Relaxed structures: In2GaAlN4

In In2GaAlN4, every In atom was replaced by Sc or Y. Each began in the structure of In2GaAlN4, and the atoms and the lattice relaxed within its symmetry.

In2GaAlN4 (I-4), relaxed in PBEsol (VASP):
{"group": "I-4", "cell": {"a": 4.732, "c": 9.28}, "sites": [["Al", "2c", 0, 0.5, 0.25], ["Ga", "2a", 0, 0, 0], ["In", "2b", 0, 0, 0.5], ["In", "2d", 0, 0.5, 0.75], ["N", "8g", 0.2083, 0.2551, 0.1275]]}

In2GaAlN4 (I-4), relaxed in SCAN (VASP):
{"group": "I-4", "cell": {"a": 4.73, "c": 9.282}, "sites": [["Al", "2c", 0, 0.5, 0.25], ["Ga", "2a", 0, 0, 0], ["In", "2b", 0, 0, 0.5], ["In", "2d", 0, 0.5, 0.75], ["N", "8g", 0.2079, 0.256, 0.1279]]}

In2GaAlN4 (I-4), relaxed in AM05 (SIESTA):
{"group": "I-4", "cell": {"a": 4.759, "c": 9.324}, "sites": [["Al", "2c", 0, 0.5, 0.25], ["Ga", "2a", 0, 0, 0], ["In", "2b", 0, 0, 0.5], ["In", "2d", 0, 0.5, 0.75], ["N", "8g", 0.2073, 0.2553, 0.1276]]}

Sc2GaAlN4 (I-4), relaxed in SCAN (VASP):
{"group": "I-4", "cell": {"a": 4.696, "c": 9.136}, "sites": [["Al", "2c", 0, 0.5, 0.25], ["Ga", "2a", 0, 0, 0], ["N", "8g", 0.2212, 0.2567, 0.1282], ["Sc", "2b", 0, 0, 0.5], ["Sc", "2d", 0, 0.5, 0.75]]}

Sc2GaAlN4 (I-4), relaxed in AM05 (SIESTA):
{"group": "I-4", "cell": {"a": 4.69, "c": 9.163}, "sites": [["Al", "2c", 0, 0.5, 0.25], ["Ga", "2a", 0, 0, 0], ["N", "8g", 0.2255, 0.2561, 0.128], ["Sc", "2b", 0, 0, 0.5], ["Sc", "2d", 0, 0.5, 0.75]]}

Y2GaAlN4 (I-4), relaxed in PBEsol (VASP):
{"group": "I-4", "cell": {"a": 5.419, "c": 6.954}, "sites": [["Al", "2c", 0, 0.5, 0.25], ["Ga", "2a", 0, 0, 0], ["N", "8g", 0.198, 0.2546, 0.1284], ["Y", "2b", 0, 0, 0.5], ["Y", "2d", 0, 0.5, 0.75]]}

Y2GaAlN4 (I-4), relaxed in SCAN (VASP):
{"group": "I-4", "cell": {"a": 5.407, "c": 7.106}, "sites": [["Al", "2c", 0, 0.5, 0.25], ["Ga", "2a", 0, 0, 0], ["N", "8g", 0.1961, 0.2555, 0.1289], ["Y", "2b", 0, 0, 0.5], ["Y", "2d", 0, 0.5, 0.75]]}

Y2GaAlN4 (I-4), relaxed in AM05 (SIESTA):
{"group": "I-4", "cell": {"a": 5.44, "c": 6.955}, "sites": [["Al", "2c", 0, 0.5, 0.25], ["Ga", "2a", 0, 0, 0], ["N", "8g", 0.1992, 0.2547, 0.1289], ["Y", "2b", 0, 0, 0.5], ["Y", "2d", 0, 0.5, 0.75]]}

Y2GaAlN4 (I-4), held on the lattice of In2GaAlN4, relaxed in PBEsol (VASP):
{"group": "I-4", "cell": {"a": 4.732, "c": 9.28}, "sites": [["Al", "2c", 0, 0.5, 0.25], ["Ga", "2a", 0, 0, 0], ["N", "8g", 0.1972, 0.2551, 0.1277], ["Y", "2b", 0, 0, 0.5], ["Y", "2d", 0, 0.5, 0.75]]}

Y2GaAlN4 (I-4), held on the lattice of In2GaAlN4, relaxed in SCAN (VASP):
{"group": "I-4", "cell": {"a": 4.73, "c": 9.282}, "sites": [["Al", "2c", 0, 0.5, 0.25], ["Ga", "2a", 0, 0, 0], ["N", "8g", 0.1952, 0.2558, 0.1281], ["Y", "2b", 0, 0, 0.5], ["Y", "2d", 0, 0.5, 0.75]]}

Y2GaAlN4 (I-4), held on the lattice of In2GaAlN4, relaxed in AM05 (SIESTA):
{"group": "I-4", "cell": {"a": 4.759, "c": 9.324}, "sites": [["Al", "2c", 0, 0.5, 0.25], ["Ga", "2a", 0, 0, 0], ["N", "8g", 0.1987, 0.2555, 0.1279], ["Y", "2b", 0, 0, 0.5], ["Y", "2d", 0, 0.5, 0.75]]}
